Ag2HgSiSe2Te2 (Fmm2)

Ag2HgSiSe2Te2 was built from Ag2HgSnSe2Te2 (Fmm2) by replacing Sn by Si.

Method
Structure relaxed by r2SCAN in a DFT program. Also run on that structure: the hybrid HSE06. Relaxed separately: PBEsol and the machine-learned potential PET-OMAD-S.

Computing times, on virtual CPUs of a shared Intel Xeon server
Method | k-points | One run
r2SCAN | 7×7×7 | 1.9 min on 2 CPUs
PBEsol | 7×7×7 | 3.4 min on 1 CPU
HISS | 4×4×4 | 2.4 min on 2 CPUs
HSE06 | 7×7×7 | 3.3 min on 12 CPUs
PET-OMAD-S | n/a | under 1 s on 1 CPU
One run is the wall time to compute the 8-atom cell from scratch, at fixed geometry with those k-points, plus any analysis of its bands, orbitals and charges, which differs between methods.

Spin-orbit coupling is left out of the properties listed below, though the crystal holds Hg and Te. The density of states is a broadened average over interpolated bands, and can be 20% or more from the value at the Fermi level itself.

Structure
data_Ag2HgSiSe2Te2
_symmetry_space_group_name_H-M 'Fmm2'
_symmetry_Int_Tables_number 42
_cell_length_a 8.635
_cell_length_b 8.778
_cell_length_c 12.162
_cell_angle_alpha 90
_cell_angle_beta 90
_cell_angle_gamma 90
loop_
_atom_site_label
_atom_site_fract_x
_atom_site_fract_y
_atom_site_fract_z
Se1 0.2795 0 0.1186
Ag1 0.25 0.25 0.0001
Si1 0 0 0.723
Te1 0 0.2795 0.358
Hg1 0 0 0.2494

Properties
Property | Method and value
Band gap (eV) | r2SCAN gives 0.17, HSE06 gives 0.64, PBEsol gives 0.00
Formation energy (eV/atom) | r2SCAN gives −0.216, PBEsol gives −0.137, PET-OMAD-S gives −0.130
Volume per atom (Å³) | r2SCAN gives 28.81, PBEsol gives 27.84, PET-OMAD-S gives 27.92
Bulk modulus (GPa) | PET-OMAD-S gives 48
Density of states at E_F (states/eV per atom) | PBEsol gives 0.06
Highest phonon at Γ (cm⁻¹) | PBEsol gives 365, PET-OMAD-S gives 366

The hybrid HISS in a DFT program disagrees on the band gap, giving 0.94 eV.

Stability
At 0 K, PBEsol finds a vibration that is very soft or unstable.